Crystal record: LuV2 (P6/mmm)

LuV2 was built from UV2 (P6/mmm) by replacing U by Lu.

We optimised the atoms and lattice with plane-wave PBEsol in our DFT code, keeping the symmetry. For comparison we relaxed it with the hybrid HSE06 (our DFT code), the machine-learned potential MACE-MPA-0 and r2SCAN (VASP).

Computing times, on virtual CPUs of a shared AMD EPYC server
Method | k-points | One run
PBEsol (our DFT code) | 9×9×15 | 17 s on 1 CPU
r2SCAN (VASP) | 9×9×15 | not given
MS-PBEl (VASP) | 9×9×15 | not given
HISS (our DFT code) | 7×7×12 | 35 s on 16 CPUs
HSE06 (our DFT code) | 7×7×12 | 1.8 min on 4 CPUs
MACE-MPA-0 | n/a | under 1 s on 1 CPU
One run is the wall time to compute the 3-atom cell from scratch, at fixed geometry with those k-points, plus any analysis of its bands, orbitals and charges, which differs between methods.

The cell's proportions changed by 22% as it relaxed. A machine-learned potential finds that this structure, once disturbed, distorts and gains at least 56 meV per atom. PBEsol: This metal's phonons change too much with the k-mesh or smearing to give. The Fermi velocity is from interpolated bands, which at times puts it 10 to 20% too low. HSE06 tends to make a metal's bands too wide and its moments too large, so a GGA is often nearer to measurement. The density of states is a broadened average over interpolated bands, and can be 20% or more from the value at the Fermi level itself.

{"space_group": "P6/mmm (No. 191)", "abc_angstrom": [4.499, 4.499, 2.934], "angles": [90, 90, 120], "sites": [["V", "2d", 0.3333, 0.6667, 0.5], ["Lu", "1a", 0, 0, 0]]}

Property | Method and value
Formation energy (eV/atom) | PBEsol gives 0.429, HSE06 gives 0.426, MACE-MPA-0 gives 0.406, r2SCAN gives 0.419
Volume per atom (Å³) | PBEsol gives 17.14, HSE06 gives 17.66, MACE-MPA-0 gives 18.67, r2SCAN gives 17.74
Bulk modulus (GPa) | PBEsol gives 114
Density of states at E_F (states/eV per atom) | PBEsol gives 1.21, HSE06 gives 0.55, r2SCAN gives 0.92
Shear modulus (GPa) | PBEsol gives 37
Debye temperature from elasticity (K) | PBEsol gives 265
Mean Fermi velocity (10⁵ m/s) | PBEsol gives 2.5, HSE06 gives 4.6, r2SCAN gives 3.0

It has no band gap in PBEsol, and the states at the Fermi level are mainly V d. It has none in HISS or HSE06 either.

At 0 K, PBEsol finds it unstable, with imaginary vibration at the zone centre (down to 105i cm⁻¹). In PBEsol it is unstable against its elements.